CuZrH6 (R-3m)

CuZrH6 was modelled from CdZrF6 (R-3m; itself made from BiF3 by substitution) by replacing F by H, then replacing Cd by Mg, then replacing Mg by Cu.

How was it computed?
Structure relaxed by PBEsol in the program GPAW. Relaxed separately: the machine-learned potential PET-MAD-S 1.6.

Computing times, on virtual CPUs of a shared server
Method | k-points | One run
PBEsol (GPAW) | 12×12×12 | 94 s on 6 CPUs
r2SCAN (VASP) | 12×12×12 | not given
PET-MAD-S 1.6 | n/a | under 1 s on 1 CPU
One run is the wall time to compute the 8-atom cell from scratch, at fixed geometry with those k-points, plus any analysis of its bands, orbitals and charges, which differs between methods.

A machine-learned potential finds that this structure, once disturbed, distorts and gains at least 94 meV per atom. The density of states is a broadened average over interpolated bands, and can be 20% or more from the value at the Fermi level itself.

Where are the atoms?
The crystal is trigonal (R-3m). Its primitive cell in extended XYZ format, in Å:
8
Lattice="1.6262 2.8167 0 -1.6262 2.8167 0 0 -1.8778 5.5683" pbc="T T T"
H 0 1.878 0.621
H 0 3.756 1.995
H 0 0 1.676
H 0 3.756 3.892
H 0 0 3.573
H 0 1.878 4.948
Zr 0 1.878 2.784
Cu 0 0 0

What is known of its stability?
At 0 K, PET-MAD-S 1.6 finds it unstable against strain.

What does the calculation predict?
Method | Formation energy (eV/atom) | Volume per atom (Å³) | Density of states at E_F (states/eV per atom)
PBEsol | −0.050 | 6.38 | 0.16
PET-MAD-S 1.6 | 0.057 | 6.27 | n/a

It has no band gap in PBEsol, and the states at the Fermi level are mainly Zr d and Cu d.